Relaxed structures: GaAl3N3P

In GaAl3N3P, every Ga atom was replaced by B or In. Each began in the structure of GaAl3N3P, and the atoms and the lattice relaxed within its symmetry.

GaAl3N3P (Amm2), relaxed in PBEsol (our DFT code):
{"group": "Amm2", "cell": {"a": 3.294, "b": 6.708, "c": 9.232}, "sites": [["Al", "2a", 0, 0, 0.9989], ["Al", "4e", 0.5, 0.224, 0.7368], ["Ga", "2a", 0, 0, 0.5263], ["N", "2b", 0.5, 0, 0.8719], ["N", "4d", 0, 0.243, 0.1291], ["P", "2b", 0.5, 0, 0.3711]]}

GaAl3N3P (Amm2), relaxed in AM05 (VASP):
{"group": "Amm2", "cell": {"a": 3.294, "b": 6.706, "c": 9.228}, "sites": [["Al", "2a", 0, 0, 0.9989], ["Al", "4e", 0.5, 0.2239, 0.7368], ["Ga", "2a", 0, 0, 0.5262], ["N", "2b", 0.5, 0, 0.872], ["N", "4d", 0, 0.2431, 0.129], ["P", "2b", 0.5, 0, 0.3713]]}

GaAl3N3P (Amm2), relaxed in vdW-DF2 (VASP):
{"group": "Amm2", "cell": {"a": 3.359, "b": 6.836, "c": 9.46}, "sites": [["Al", "2a", 0, 0, 0.9987], ["Al", "4e", 0.5, 0.2265, 0.7383], ["Ga", "2a", 0, 0, 0.5229], ["N", "2b", 0.5, 0, 0.8708], ["N", "4d", 0, 0.2429, 0.1303], ["P", "2b", 0.5, 0, 0.3705]]}

GaAl3N3P (Amm2), relaxed in HISS (our DFT code):
{"group": "Amm2", "cell": {"a": 3.28, "b": 6.662, "c": 9.2}, "sites": [["Al", "2a", 0, 0, 0.9989], ["Al", "4e", 0.5, 0.2251, 0.7373], ["Ga", "2a", 0, 0, 0.5253], ["N", "2b", 0.5, 0, 0.8714], ["N", "4d", 0, 0.245, 0.129], ["P", "2b", 0.5, 0, 0.3718]]}

BAl3N3P (Amm2), relaxed in PBEsol (our DFT code):
{"group": "Amm2", "cell": {"a": 3.144, "b": 6.299, "c": 8.976}, "sites": [["Al", "2a", 0, 0, 0.9979], ["Al", "4e", 0.5, 0.2223, 0.7365], ["B", "2a", 0, 0, 0.5236], ["N", "2b", 0.5, 0, 0.8776], ["N", "4d", 0, 0.2228, 0.6168], ["P", "2b", 0.5, 0, 0.3945]]}

BAl3N3P (Amm2), relaxed in vdW-DF2 (VASP):
{"group": "Amm2", "cell": {"a": 3.188, "b": 6.419, "c": 9.114}, "sites": [["Al", "2a", 0, 0, 0.9964], ["Al", "4e", 0.5, 0.2233, 0.7375], ["B", "2a", 0, 0, 0.5217], ["N", "2b", 0.5, 0, 0.8762], ["N", "4d", 0, 0.2245, 0.6182], ["P", "2b", 0.5, 0, 0.3942]]}

BAl3N3P (Amm2), relaxed in HSE06 (our DFT code):
{"group": "Amm2", "cell": {"a": 3.138, "b": 6.291, "c": 8.959}, "sites": [["Al", "2a", 0, 0, 0.9972], ["Al", "4e", 0.5, 0.2222, 0.7364], ["B", "2a", 0, 0, 0.5237], ["N", "2b", 0.5, 0, 0.877], ["N", "4d", 0, 0.2238, 0.6173], ["P", "2b", 0.5, 0, 0.3946]]}

BAl3N3P (Amm2), relaxed in HISS (our DFT code):
{"group": "Amm2", "cell": {"a": 3.125, "b": 6.268, "c": 8.921}, "sites": [["Al", "2a", 0, 0, 0.9969], ["Al", "4e", 0.5, 0.2222, 0.7364], ["B", "2a", 0, 0, 0.5238], ["N", "2b", 0.5, 0, 0.8766], ["N", "4d", 0, 0.2244, 0.6176], ["P", "2b", 0.5, 0, 0.3947]]}

BAl3N3P (Amm2), relaxed in LDA (CP2K):
{"group": "Amm2", "cell": {"a": 3.113, "b": 6.253, "c": 8.896}, "sites": [["Al", "2a", 0, 0, 0.998], ["Al", "4e", 0.5, 0.2222, 0.7368], ["B", "2a", 0, 0, 0.5231], ["N", "2b", 0.5, 0, 0.8772], ["N", "4d", 0, 0.2232, 0.6171], ["P", "2b", 0.5, 0, 0.3938]]}

InAl3N3P (Amm2), relaxed in PBEsol (our DFT code):
{"group": "Amm2", "cell": {"a": 3.289, "b": 6.989, "c": 9.52}, "sites": [["Al", "2a", 0, 0, 0.0027], ["Al", "4e", 0.5, 0.2217, 0.7374], ["In", "2a", 0, 0, 0.5304], ["N", "2b", 0.5, 0, 0.8717], ["N", "4d", 0, 0.2277, 0.1339], ["P", "2b", 0.5, 0, 0.3527]]}

InAl3N3P (Amm2), relaxed in AM05 (VASP):
{"group": "Amm2", "cell": {"a": 3.29, "b": 6.988, "c": 9.513}, "sites": [["Al", "2a", 0, 0, 0.0028], ["Al", "4e", 0.5, 0.2216, 0.7373], ["In", "2a", 0, 0, 0.5302], ["N", "2b", 0.5, 0, 0.8718], ["N", "4d", 0, 0.2277, 0.1339], ["P", "2b", 0.5, 0, 0.3528]]}

InAl3N3P (Amm2), relaxed in vdW-DF2 (VASP):
{"group": "Amm2", "cell": {"a": 3.404, "b": 7.101, "c": 9.737}, "sites": [["Al", "2a", 0, 0, 0.0014], ["Al", "4e", 0.5, 0.2278, 0.7384], ["In", "2a", 0, 0, 0.5272], ["N", "2b", 0.5, 0, 0.8689], ["N", "4d", 0, 0.2281, 0.1349], ["P", "2b", 0.5, 0, 0.3558]]}

InAl3N3P (Amm2), relaxed in r2SCAN (our DFT code):
{"group": "Amm2", "cell": {"a": 3.328, "b": 6.973, "c": 9.487}, "sites": [["Al", "2a", 0, 0, 0.0015], ["Al", "4e", 0.5, 0.2254, 0.7376], ["In", "2a", 0, 0, 0.5296], ["N", "2b", 0.5, 0, 0.8696], ["N", "4d", 0, 0.2278, 0.1341], ["P", "2b", 0.5, 0, 0.356]]}

InAl3N3P (Amm2), relaxed in HSE06 (our DFT code):
{"group": "Amm2", "cell": {"a": 3.339, "b": 6.96, "c": 9.448}, "sites": [["Al", "2a", 0, 0, 0.0019], ["Al", "4e", 0.5, 0.2257, 0.7379], ["In", "2a", 0, 0, 0.5283], ["N", "2b", 0.5, 0, 0.8695], ["N", "4d", 0, 0.2295, 0.1342], ["P", "2b", 0.5, 0, 0.3561]]}

InAl3N3P (Amm2), relaxed in HISS (our DFT code):
{"group": "Amm2", "cell": {"a": 3.334, "b": 6.92, "c": 9.4}, "sites": [["Al", "2a", 0, 0, 0.0019], ["Al", "4e", 0.5, 0.2268, 0.7382], ["In", "2a", 0, 0, 0.5277], ["N", "2b", 0.5, 0, 0.8689], ["N", "4d", 0, 0.2308, 0.1339], ["P", "2b", 0.5, 0, 0.3573]]}

InAl3N3P (Amm2), relaxed in LDA (CP2K):
{"group": "Amm2", "cell": {"a": 3.266, "b": 6.936, "c": 9.458}, "sites": [["Al", "2a", 0, 0, 0.0023], ["Al", "4e", 0.5, 0.2223, 0.7374], ["In", "2a", 0, 0, 0.5304], ["N", "2b", 0.5, 0, 0.8712], ["N", "4d", 0, 0.2272, 0.1343], ["P", "2b", 0.5, 0, 0.3527]]}

InAl3N3P (Amm2), held on the lattice of GaAl3N3P, relaxed in PBEsol (our DFT code):
{"group": "Amm2", "cell": {"a": 3.295, "b": 6.709, "c": 9.228}, "sites": [["Al", "2a", 0, 0, 0.0012], ["Al", "4e", 0.5, 0.2205, 0.7355], ["In", "2a", 0, 0, 0.5293], ["N", "2b", 0.5, 0, 0.8725], ["N", "4d", 0, 0.2238, 0.1358], ["P", "2b", 0.5, 0, 0.3545]]}

InAl3N3P (Amm2), held on the lattice of GaAl3N3P, relaxed in vdW-DF2 (VASP):
{"group": "Amm2", "cell": {"a": 3.359, "b": 6.837, "c": 9.461}, "sites": [["Al", "2a", 0, 0, 0.0007], ["Al", "4e", 0.5, 0.2261, 0.7372], ["In", "2a", 0, 0, 0.5279], ["N", "2b", 0.5, 0, 0.8694], ["N", "4d", 0, 0.2239, 0.1354], ["P", "2b", 0.5, 0, 0.3568]]}

InAl3N3P (Amm2), held on the lattice of GaAl3N3P, relaxed in r2SCAN (our DFT code):
{"group": "Amm2", "cell": {"a": 3.297, "b": 6.699, "c": 9.24}, "sites": [["Al", "2a", 0, 0, 0.0001], ["Al", "4e", 0.5, 0.2238, 0.7359], ["In", "2a", 0, 0, 0.53], ["N", "2b", 0.5, 0, 0.8703], ["N", "4d", 0, 0.2234, 0.1352], ["P", "2b", 0.5, 0, 0.3574]]}

InAl3N3P (Amm2), held on the lattice of GaAl3N3P, relaxed in HSE06 (our DFT code):
{"group": "Amm2", "cell": {"a": 3.295, "b": 6.696, "c": 9.235}, "sites": [["Al", "2a", 0, 0, 0], ["Al", "4e", 0.5, 0.2248, 0.7364], ["In", "2a", 0, 0, 0.5294], ["N", "2b", 0.5, 0, 0.8696], ["N", "4d", 0, 0.2247, 0.1351], ["P", "2b", 0.5, 0, 0.3579]]}

InAl3N3P (Amm2), held on the lattice of GaAl3N3P, relaxed in HISS (our DFT code):
{"group": "Amm2", "cell": {"a": 3.281, "b": 6.662, "c": 9.2}, "sites": [["Al", "2a", 0, 0, 0.0001], ["Al", "4e", 0.5, 0.2261, 0.7368], ["In", "2a", 0, 0, 0.5292], ["N", "2b", 0.5, 0, 0.8689], ["N", "4d", 0, 0.226, 0.1346], ["P", "2b", 0.5, 0, 0.359]]}

InAl3N3P (Amm2), held on the lattice of GaAl3N3P, relaxed in LDA (CP2K):
{"group": "Amm2", "cell": {"a": 3.27, "b": 6.66, "c": 9.162}, "sites": [["Al", "2a", 0, 0, 0.0013], ["Al", "4e", 0.5, 0.2205, 0.7358], ["In", "2a", 0, 0, 0.5288], ["N", "2b", 0.5, 0, 0.8723], ["N", "4d", 0, 0.2237, 0.1362], ["P", "2b", 0.5, 0, 0.3537]]}
